MgSc2S4 (R-3m)

This crystal was modelled from MgAl2S4 (R-3m) by replacing Al by Sc.

Structure relaxed by HSE06+D3 in the program VASP. Relaxed separately: r2SCAN+D3(BJ) (VASP), the machine-learned potential PET-OMat-S+D3(BJ) and r2SCAN+rVV10 (VASP).

Computing times, on virtual CPUs of a shared Intel Xeon server
Method | k-points | One run
HSE06+D3 (VASP) | 3×3×3 | 8.8 min on 2 CPUs
r2SCAN+D3(BJ) (VASP) | 8×8×8 | 6.9 min on 1 CPU
r2SCAN+rVV10 (VASP) | 8×8×8 | 7.9 min on 2 CPUs
PET-OMat-S+D3(BJ) | n/a | under 1 s on 1 CPU
One run is the wall time to compute the 7-atom cell from scratch, at fixed geometry with those k-points, plus any analysis of its bands, orbitals and charges, which differs between methods. Semilocal runs correct the energies, forces and stresses of HSE06+D3 (VASP) for a coarse k-mesh, and a single run's time leaves them out.

The formation energy's elemental references include the S8 molecule. HSE06+D3 (VASP): In tests on layered crystals, this functional mostly had a layer's own lattice within 1%, but put the layers 2 to 3% too far apart. The HSE06+D3 k-mesh is coarse, which can put its gap about 0.1 eV off.

The crystal is trigonal (R-3m). Its primitive cell in extended XYZ format, in Å:
7
Lattice="3.9849 0 0 -1.9924 -3.451 0 0 2.3007 -12.1939" pbc="T T T"
Mg 0 0 0
Sc 1.992 -1.15 -3.631
Sc 0 0 -8.563
S 1.992 -1.15 -7.656
S 0 0 -4.538
S 1.992 -1.15 -1.295
S 0 0 -10.899

Mg has 6 S at 2.64 Å; Sc has 4 S at 2.34 to 2.47 Å.

Property | HSE06+D3 | r2SCAN+D3(BJ) | PET-OMat-S+D3(BJ) | r2SCAN+rVV10
Band gap (eV) | 2.78 | 2.04 | n/a | 2.02
Formation energy (eV/atom) | n/a | −1.852 | −1.651 | −1.842
Volume per atom (Å³) | 23.96 | 23.51 | 23.00 | 23.65
Bulk modulus (GPa) | 31 | 40 | 35 | n/a
Harmonic-mean electron mass (m_e) | n/a | 1.497 | n/a | 1.515
Harmonic-mean hole mass (m_e) | n/a | 1.76 | n/a | 1.75
Shear modulus (GPa) | 11 | 11 | 5 | n/a
Highest TO phonon at Γ (cm⁻¹) | n/a | n/a | 470 | n/a

In HSE06+D3 the gap is indirect; the valence edge is mainly S p; the conduction edge is mainly Sc d.

At 0 K, rev-vdW-DF2 in the program VASP finds almost no stiffness against one strain.